Relaxed structures: In4C2Sn

Biaxial strain was applied to In4C2Sn in the (0001) plane. Positive strain is tensile. Indices refer to the conventional cell of the ordered crystal (R3m). The atoms and the rest of the lattice relaxed, so that the only stress is the imposed one.

In4C2Sn (R3m), unstable to distortion according to a learned potential, relaxed in rev-vdW-DF2 (VASP):
{"group": "R3m", "cell": {"a": 3.59, "c": 40.956}, "sites": [["C", "3a", 0, 0, 0.237], ["C", "3a", 0, 0, 0.9861], ["In", "3a", 0, 0, 0.1569], ["In", "3a", 0, 0, 0.2911], ["In", "3a", 0, 0, 0.6838], ["In", "3a", 0, 0, 0.89], ["Sn", "3a", 0, 0, 0.7552]]}

In4C2Sn (R3m), +1.5% biaxial strain in the (0001) plane, relaxed in rev-vdW-DF2 (VASP):
{"group": "R3m", "cell": {"a": 3.644, "c": 40.522}, "sites": [["C", "3a", 0, 0, 0.0134], ["C", "3a", 0, 0, 0.7637], ["In", "3a", 0, 0, 0.109], ["In", "3a", 0, 0, 0.3161], ["In", "3a", 0, 0, 0.7087], ["In", "3a", 0, 0, 0.8452], ["Sn", "3a", 0, 0, 0.244]]}

In4C2Sn (R3m), +3% biaxial strain in the (0001) plane, relaxed in rev-vdW-DF2 (VASP):
{"group": "R3m", "cell": {"a": 3.698, "c": 40.24}, "sites": [["C", "3a", 0, 0, 0.0133], ["C", "3a", 0, 0, 0.7642], ["In", "3a", 0, 0, 0.1081], ["In", "3a", 0, 0, 0.3161], ["In", "3a", 0, 0, 0.7085], ["In", "3a", 0, 0, 0.8463], ["Sn", "3a", 0, 0, 0.2436]]}

In4C2Sn (R3m), +4.5% biaxial strain in the (0001) plane, relaxed in rev-vdW-DF2 (VASP):
{"group": "R3m", "cell": {"a": 3.751, "c": 39.889}, "sites": [["C", "3a", 0, 0, 0.0134], ["C", "3a", 0, 0, 0.7649], ["In", "3a", 0, 0, 0.1079], ["In", "3a", 0, 0, 0.3161], ["In", "3a", 0, 0, 0.7084], ["In", "3a", 0, 0, 0.8463], ["Sn", "3a", 0, 0, 0.2429]]}

In4C2Sn (R3m), +4.5% biaxial strain in the (0001) plane, other dimensions held, relaxed in rev-vdW-DF2 (VASP):
{"group": "R3m", "cell": {"a": 3.751, "c": 40.962}, "sites": [["C", "3a", 0, 0, 0.0133], ["C", "3a", 0, 0, 0.763], ["In", "3a", 0, 0, 0.1057], ["In", "3a", 0, 0, 0.3166], ["In", "3a", 0, 0, 0.7078], ["In", "3a", 0, 0, 0.849], ["Sn", "3a", 0, 0, 0.2447]]}
